Relaxed structures: Ge6Si

In Ge6Si, one Ge atom in 36 (site 3 of 6) was replaced by Al, As or Sb. All runs used one cell of 42 atoms, in which the atoms and the lattice relaxed.

Al substituting for Ge (site 3 of 6) in Ge6Si (C2/m), 1 in 36, relaxed in r2SCAN:
42
Lattice="-0.0006 6.9124 -0.0025 -5.9872 3.4567 -0.004 -1.9853 1.1441 22.7554" pbc="T T T"
Ge -2.001 3.459 1.227
Ge -3.983 6.915 1.226
Ge -5.986 10.359 1.224
Ge -3.995 4.61 2.049
Ge -5.986 8.058 2.046
Ge -1.99 1.154 2.051
Ge -1.991 1.151 4.507
Ge -3.99 4.607 4.505
Ge -5.985 8.06 4.503
Ge -3.99 2.302 5.33
Ge -5.984 5.759 5.334
Ge -1.994 5.759 5.33
Si -5.983 5.757 7.737
Si -1.992 5.758 7.735
Si -3.989 9.213 7.733
Ge -5.984 3.453 8.504
Ge -1.993 3.454 8.499
Ge -3.988 6.91 8.504
Ge -5.982 3.453 10.969
Ge -1.992 3.453 10.961
Ge -3.987 6.909 10.969
Ge -1.991 1.154 11.792
Ge -3.984 4.603 11.79
Ge -5.987 8.059 11.788
Ge -5.989 8.057 14.25
Ge -1.99 1.156 14.254
Ge -3.979 4.601 14.253
Si -5.969 5.75 15.025
Si -1.991 5.773 15.026
Si -4.001 9.205 15.024
Ge -5.977 5.753 17.423
Ge -1.987 5.755 17.424
Ge -3.985 9.209 17.422
Ge -5.979 3.45 18.21
Al -1.988 3.45 18.249
Ge -3.984 6.907 18.21
Ge -5.977 3.448 20.684
Ge -1.985 3.448 20.71
Ge -3.981 6.905 20.683
Ge -1.986 1.15 21.528
Ge -3.977 4.598 21.525
Ge -5.983 8.054 21.523

Al substituting for Ge (site 3 of 6) in Ge6Si (C2/m), 1 in 36, relaxed in PBE:
42
Lattice="-0.0009 7.0018 -0.0027 -6.0652 3.5017 -0.0044 -2.0101 1.1583 23.0502" pbc="T T T"
Ge -2.027 3.504 1.24
Ge -4.035 7.005 1.239
Ge -6.064 10.494 1.237
Ge -2.016 1.169 2.08
Ge -4.046 4.67 2.077
Ge -6.064 8.163 2.075
Ge -2.016 1.166 4.571
Ge -4.042 4.667 4.569
Ge -6.063 8.164 4.566
Ge -4.041 2.332 5.408
Ge -6.062 5.833 5.412
Ge -2.02 5.834 5.407
Si -6.061 5.832 7.839
Si -2.018 5.833 7.838
Si -4.041 9.333 7.835
Ge -6.061 3.498 8.612
Ge -2.019 3.498 8.607
Ge -4.04 6.999 8.611
Ge -6.06 3.497 11.112
Ge -2.017 3.497 11.104
Ge -4.038 6.998 11.111
Ge -2.017 1.168 11.949
Ge -4.036 4.663 11.947
Ge -6.064 8.163 11.944
Ge -2.015 1.171 14.446
Ge -4.031 4.66 14.444
Ge -6.067 8.161 14.441
Si -6.047 5.824 15.221
Si -2.016 5.846 15.222
Si -4.052 9.324 15.22
Ge -4.029 2.33 17.646
Ge -6.06 5.831 17.644
Ge -2.013 5.821 17.645
Ge -6.057 3.495 18.436
Ge -4.035 6.996 18.435
Al -2.013 3.494 18.478
Ge -6.054 3.492 20.943
Ge -4.032 6.994 20.943
Ge -2.01 3.492 20.964
Ge -2.011 1.166 21.802
Ge -4.027 4.656 21.798
Ge -6.061 8.157 21.797

As substituting for Ge (site 3 of 6) in Ge6Si (C2/m), 1 in 36, relaxed in r2SCAN:
42
Lattice="0.0023 6.9308 0.001 -5.9998 3.4634 0.0025 -2.0072 1.1577 22.7815" pbc="T T T"
Ge -6.002 3.468 1.244
Ge -1.997 3.463 1.243
Ge -4.003 6.929 1.244
Ge -4 4.62 2.063
Ge -6 8.086 2.066
Ge -2 8.086 2.064
Ge -2.001 1.155 4.52
Ge -4 4.62 4.521
Ge -6 8.085 4.522
Ge -4.001 2.309 5.345
Ge -6 5.774 5.347
Ge -1.999 5.776 5.344
Si -4.004 2.311 7.746
Si -6.001 5.775 7.748
Si -2.002 5.777 7.746
Ge -6.003 3.465 8.512
Ge -2.003 3.467 8.509
Ge -4.002 6.931 8.512
Ge -6.002 3.465 10.975
Ge -2.002 3.466 10.974
Ge -4.001 6.93 10.974
Ge -2.003 1.155 11.787
Ge -4.001 4.62 11.79
Ge -6.001 8.085 11.789
Ge -4.01 4.625 14.26
Ge -6.004 8.089 14.257
Ge -2.005 8.087 14.256
Si -4.001 2.315 15.015
Si -6.015 5.782 15.017
Si -2.005 5.772 15.015
Ge -5.966 5.754 17.417
Ge -1.996 5.82 17.412
Ge -4.036 9.214 17.414
As -2.005 3.467 18.263
Ge -4 6.933 18.3
Ge -6.002 10.393 18.301
Ge -4.004 6.933 20.75
Ge -2.005 3.467 20.775
Ge -6.004 10.396 20.751
Ge -4.015 4.627 21.564
Ge -5.996 8.091 21.566
Ge -2.003 8.078 21.565

As substituting for Ge (site 3 of 6) in Ge6Si (C2/m), 1 in 36, relaxed in PBE:
42
Lattice="0.0023 7.0331 0.0017 -6.0886 3.5145 0.0035 -2.0395 1.1771 23.0652" pbc="T T T"
Ge -6.089 3.521 1.274
Ge -2.025 3.514 1.272
Ge -4.063 7.03 1.274
Ge -4.057 4.687 2.091
Ge -6.088 8.206 2.093
Ge -2.03 8.204 2.091
Ge -4.059 4.688 4.585
Ge -6.089 8.206 4.586
Ge -2.03 8.205 4.584
Ge -4.06 2.344 5.417
Ge -6.089 5.86 5.416
Ge -2.029 5.861 5.417
Si -4.064 2.345 7.844
Si -6.092 5.861 7.845
Si -2.032 5.863 7.844
Ge -6.093 3.517 8.61
Ge -2.034 3.518 8.61
Ge -4.062 7.034 8.61
Ge -6.093 3.518 11.108
Ge -2.033 3.518 11.111
Ge -4.062 7.034 11.108
Ge -4.063 4.69 11.931
Ge -6.09 8.206 11.931
Ge -2.031 8.205 11.929
Ge -4.073 4.696 14.435
Ge -6.092 8.211 14.434
Ge -2.037 8.205 14.432
Si -4.06 2.352 15.195
Si -6.108 5.87 15.197
Si -2.037 5.856 15.195
Ge -6.064 5.845 17.625
Ge -2.029 5.9 17.622
Ge -4.092 9.356 17.624
Ge -6.095 3.518 18.529
As -2.038 3.521 18.491
Ge -4.064 7.035 18.529
Ge -6.098 3.52 21.014
Ge -2.037 3.52 21.036
Ge -4.066 7.037 21.014
Ge -4.076 4.698 21.84
Ge -6.085 8.214 21.843
Ge -2.036 8.198 21.841

Sb substituting for Ge (site 3 of 6) in Ge6Si (C2/m), 1 in 36, relaxed in r2SCAN:
42
Lattice="-0.0073 6.9553 0.0023 -6.0343 3.4839 0.0045 -2.0243 1.1687 22.82" pbc="T T T"
Ge -2.025 3.486 1.276
Ge -4.027 6.966 1.279
Ge -6.047 10.435 1.281
Ge -2.011 1.165 2.085
Ge -4.032 4.645 2.087
Ge -6.042 8.118 2.089
Ge -2.015 1.166 4.544
Ge -4.032 4.645 4.546
Ge -6.045 8.122 4.548
Ge -6.039 5.804 5.37
Ge -2.02 5.801 5.363
Ge -4.034 9.279 5.365
Si -6.042 5.805 7.771
Si -2.022 5.803 7.766
Si -4.037 9.281 7.769
Ge -6.038 3.486 8.53
Ge -2.018 3.482 8.519
Ge -4.031 6.962 8.53
Ge -6.041 3.488 10.996
Ge -2.021 3.484 10.982
Ge -4.034 6.964 10.996
Ge -2.016 1.169 11.793
Ge -4.026 4.641 11.795
Ge -6.049 8.121 11.798
Ge -2.018 1.171 14.258
Ge -4.027 4.642 14.26
Ge -6.051 8.122 14.263
Si -6.032 5.8 14.991
Si -2.021 5.811 14.989
Si -4.043 9.276 14.992
Ge -5.915 5.732 17.388
Ge -2.026 5.956 17.386
Ge -4.171 9.208 17.388
Ge -6.043 3.488 18.326
Sb -2.022 3.484 18.29
Ge -4.036 6.965 18.326
Ge -6.047 3.491 20.791
Ge -4.04 6.967 20.791
Ge -2.026 3.487 20.936
Ge -4.06 4.661 21.635
Ge -6.024 8.141 21.637
Ge -2.028 8.093 21.635

Sb substituting for Ge (site 3 of 6) in Ge6Si (C2/m), 1 in 36, relaxed in PBE:
42
Lattice="-0.0008 7.0606 0.0016 -6.1159 3.531 0.0033 -2.0479 1.1823 23.1354" pbc="T T T"
Ge -2.045 3.534 1.31
Ge -4.072 7.065 1.313
Ge -6.117 10.585 1.314
Ge -2.035 1.179 2.124
Ge -4.081 4.709 2.126
Ge -6.117 8.233 2.127
Ge -2.038 1.179 4.619
Ge -4.081 4.709 4.621
Ge -6.118 8.237 4.622
Ge -6.116 5.884 5.446
Ge -2.04 5.885 5.439
Ge -4.079 9.414 5.441
Si -6.12 5.887 7.874
Si -2.044 5.888 7.869
Si -4.084 9.417 7.871
Ge -6.12 3.533 8.628
Ge -2.044 3.533 8.62
Ge -4.082 7.064 8.628
Ge -6.12 3.533 11.129
Ge -2.043 3.533 11.118
Ge -4.082 7.064 11.129
Ge -2.042 1.183 11.938
Ge -4.077 4.707 11.941
Ge -6.123 8.237 11.942
Ge -2.048 1.185 14.442
Ge -4.084 4.711 14.444
Ge -6.128 8.242 14.445
Si -6.119 5.886 15.195
Si -2.047 5.896 15.194
Si -4.093 9.416 15.195
Ge -5.996 5.815 17.62
Ge -2.043 6.033 17.619
Ge -4.209 9.343 17.621
Ge -6.121 3.535 18.581
Sb -2.046 3.535 18.557
Ge -4.084 7.064 18.581
Ge -6.125 3.536 21.088
Ge -4.087 7.066 21.088
Ge -2.048 3.536 21.242
Ge -4.112 4.727 21.947
Ge -2.047 8.211 21.947
Ge -6.097 8.258 21.949
